Crystal record: AgInMo2O8 (I-4)

The starting structure is that of CdMoO4 (I4_1/a), with Cd replaced by equal parts of Ag and In in one ordered arrangement.

Method
VASP relaxed the cell in PBE, with PBE PAW potentials (O, Mo_sv, Ag, In_d), a 520 eV cutoff, Gaussian smearing of 0.02 eV. That geometry also served for the hybrid HSE06@PBE (GPAW) and r2SCAN (VASP). A copy was also relaxed with the machine-learned potential CHGNet 0.3.0.

Computing times, on virtual CPUs of a shared server
Method | k-points | One run
PBE (VASP) | 7×7×7 | not given
r2SCAN (VASP) | 7×7×7 | not given
HSE06@PBE (GPAW) | 4×4×4 | 10 min on 8 CPUs
CHGNet 0.3.0 | n/a | under 1 s on 1 CPU
One run is the wall time to compute the 12-atom cell from scratch, at fixed geometry with those k-points, plus any analysis of its bands, orbitals and charges, which differs between methods.

A machine-learned potential finds that this structure, once disturbed, distorts and gains at least 22 meV per atom.

Properties
Property | Method and value
Band gap (eV) | PBE gives 0.86, HSE06@PBE gives 2.58, r2SCAN gives 1.11
Formation energy (eV/atom) | PBE gives −1.628
Volume per atom (Å³) | PBE gives 12.74, CHGNet 0.3.0 gives 13.05
Harmonic-mean electron mass (m_e) | PBE gives 0.979

In PBE the gap is direct; the valence edge is mainly Ag d and O p; the conduction edge is mainly Mo d and In s.

Stability
At 0 K, CHGNet 0.3.0 finds almost no stiffness against one strain.

Structure
data_AgInMo2O8
_symmetry_space_group_name_H-M 'I-4'
_symmetry_Int_Tables_number 82
_cell_length_a 5.165
_cell_length_b 5.165
_cell_length_c 11.461
_cell_angle_alpha 90
_cell_angle_beta 90
_cell_angle_gamma 90
loop_
_atom_site_label
_atom_site_fract_x
_atom_site_fract_y
_atom_site_fract_z
O1 0.148 0.2441 0.4103
O2 0.2512 0.1711 0.1719
Mo1 0.5 0 0.25
Mo2 0 0 0.5
Ag1 0 0 0
In1 0 0.5 0.25

In has 8 O at 2.32 to 2.39 Å; Ag has 8 O at 2.47 to 2.52 Å; Mo has 4 O at 1.80 Å.